Computed properties of Zn4WO7 (F-43m)

Zn4WO7 was built from Hg4TeO7 (F-43m; itself made from Be4TeO7 by substitution) by replacing Hg by Zn, then replacing Te by W.

Method
LDA: plane-wave DFT (VASP), gave the structure
PET-MAD-S 1.6: machine-learned potential, relaxed for itself
r2SCAN+rVV10: meta-GGA DFT (VASP), at the LDA geometry

Computing times, on virtual CPUs of a shared server
Method | k-points | One run
LDA (VASP) | 6×6×6 | 3 min on 1 CPU
r2SCAN+rVV10 (VASP) | 6×6×6 | 11 min on 4 CPUs
PET-MAD-S 1.6 | n/a | under 1 s on 1 CPU
One run is the wall time to compute the 12-atom cell from scratch, at fixed geometry with those k-points, plus any analysis of its bands, orbitals and charges, which differs between methods.

Spin-orbit coupling is left out of the properties listed below, though the crystal holds W.

Structure
The crystal is cubic (F-43m). Its primitive cell in fractional coordinates:
a, b, c = 5.981, 5.981, 5.981 Å; α, β, γ = 60°, 60°, 60°
O 0.75 0.75 0.75
O 0.7717 0.2283 0.7717
O 0.7717 0.2283 0.2283
O 0.2283 0.7717 0.7717
O 0.2283 0.7717 0.2283
O 0.7717 0.7717 0.2283
O 0.2283 0.2283 0.7717
W 0 0 0
Zn 0.1336 0.6221 0.6221
Zn 0.6221 0.1336 0.6221
Zn 0.6221 0.6221 0.6221
Zn 0.6221 0.6221 0.1336

Zn has 4 O at 1.87 to 1.93 Å; W has 6 O at 1.93 Å.

Stability
At 0 K, LDA finds no imaginary vibration at the zone centre.

Properties
Method | Band gap (eV) | Formation energy (eV/atom) | Volume per atom (Å³) | Bulk modulus (GPa)
LDA | 2.59 | −1.904 | 12.61 | 172
PET-MAD-S 1.6 | n/a | n/a | 12.93 | 154
r2SCAN+rVV10 | 2.95 | n/a | n/a | n/a

In LDA the gap is indirect; the valence edge is mainly O p; the conduction edge is mainly W d.